Relaxed structures: SrRuO3

In SrRuO3, one Ru atom in 8 was replaced by Ni, Pd or Hf. All runs used one cell of 40 atoms, in which the atoms and the lattice relaxed.

Ni substituting for Ru in SrRuO3 (I4/mcm), 1 in 8, spin-polarized, relaxed in r2SCAN:
{"group": "I4/m", "cell": {"a": 7.785, "c": 15.968}, "sites": [["Ni", "2a", 0, 0, 0], ["O", "4e", 0, 0, 0.1293], ["O", "4e", 0, 0, 0.377], ["O", "8g", 0, 0.5, 0.1246], ["O", "8h", 0.0335, 0.7457, 0], ["O", "8h", 0.0423, 0.7503, 0.5], ["O", "16i", 0.0467, 0.2497, 0.2513], ["Ru", "2b", 0, 0, 0.5], ["Ru", "4c", 0, 0.5, 0], ["Ru", "4d", 0, 0.5, 0.25], ["Ru", "4e", 0, 0, 0.2505], ["Sr", "16i", 0.2442, 0.2447, 0.122]]}

Ni substituting for Ru in SrRuO3 (I4/mcm), 1 in 8, spin-polarized, relaxed in PBEsol (doubtful):
{"group": "I4/m", "cell": {"a": 7.76, "c": 15.704}, "sites": [["Ni", "2a", 0, 0, 0], ["O", "4e", 0, 0, 0.1298], ["O", "4e", 0, 0, 0.3782], ["O", "8g", 0, 0.5, 0.1244], ["O", "8h", 0.0358, 0.7478, 0], ["O", "8h", 0.0484, 0.7489, 0.5], ["O", "16i", 0.0483, 0.2495, 0.2522], ["Ru", "2b", 0, 0, 0.5], ["Ru", "4c", 0, 0.5, 0], ["Ru", "4d", 0, 0.5, 0.25], ["Ru", "4e", 0, 0, 0.2531], ["Sr", "16i", 0.2416, 0.243, 0.1222]]}

Pd substituting for Ru in SrRuO3 (I4/mcm), 1 in 8, spin-polarized, relaxed in PBEsol (doubtful):
{"group": "I4/m", "cell": {"a": 7.732, "c": 16.008}, "sites": [["O", "4e", 0, 0, 0.1326], ["O", "4e", 0, 0, 0.378], ["O", "8g", 0, 0.5, 0.1243], ["O", "8h", 0.0521, 0.7493, 0.5], ["O", "8h", 0.0618, 0.745, 0], ["O", "16i", 0.0467, 0.2498, 0.2524], ["Pd", "2a", 0, 0, 0], ["Ru", "2b", 0, 0, 0.5], ["Ru", "4c", 0, 0.5, 0], ["Ru", "4d", 0, 0.5, 0.25], ["Ru", "4e", 0, 0, 0.2539], ["Sr", "16i", 0.2446, 0.2487, 0.1251]]}

Pd substituting for Ru in SrRuO3 (I4/mcm), 1 in 8, spin-polarized, relaxed in r2SCAN (second run):
{"group": "I4/m", "cell": {"a": 7.775, "c": 16.204}, "sites": [["O", "4e", 0, 0, 0.1341], ["O", "4e", 0, 0, 0.3784], ["O", "8g", 0, 0.5, 0.1241], ["O", "8h", 0.0497, 0.7501, 0.5], ["O", "8h", 0.0579, 0.7443, 0], ["O", "16i", 0.046, 0.2496, 0.2528], ["Pd", "2a", 0, 0, 0], ["Ru", "2b", 0, 0, 0.5], ["Ru", "4c", 0, 0.5, 0], ["Ru", "4d", 0, 0.5, 0.25], ["Ru", "4e", 0, 0, 0.2526], ["Sr", "16i", 0.2453, 0.2493, 0.1248]]}

Hf substituting for Ru in SrRuO3 (I4/mcm), 1 in 8, spin-polarized, relaxed in r2SCAN:
{"group": "I4/m", "cell": {"a": 7.854, "c": 15.978}, "sites": [["Hf", "2a", 0, 0, 0], ["O", "4e", 0, 0, 0.1282], ["O", "4e", 0, 0, 0.3765], ["O", "8g", 0, 0.5, 0.1242], ["O", "8h", 0.045, 0.7456, 0], ["O", "8h", 0.0463, 0.7476, 0.5], ["O", "16i", 0.0408, 0.2496, 0.2505], ["Ru", "2b", 0, 0, 0.5], ["Ru", "4c", 0, 0.5, 0], ["Ru", "4d", 0, 0.5, 0.25], ["Ru", "4e", 0, 0, 0.251], ["Sr", "16i", 0.2472, 0.7525, 0.3735]]}

Hf substituting for Ru in SrRuO3 (I4/mcm), 1 in 8, spin-polarized, relaxed in PBEsol:
{"group": "I4/m", "cell": {"a": 7.805, "c": 15.872}, "sites": [["Hf", "2a", 0, 0, 0], ["O", "4e", 0, 0, 0.1287], ["O", "4e", 0, 0, 0.3765], ["O", "8g", 0, 0.5, 0.1247], ["O", "8h", 0.0474, 0.7455, 0], ["O", "8h", 0.0484, 0.7483, 0.5], ["O", "16i", 0.0437, 0.2496, 0.2502], ["Ru", "2b", 0, 0, 0.5], ["Ru", "4c", 0, 0.5, 0], ["Ru", "4d", 0, 0.5, 0.25], ["Ru", "4e", 0, 0, 0.2519], ["Sr", "16i", 0.2478, 0.2478, 0.3735]]}
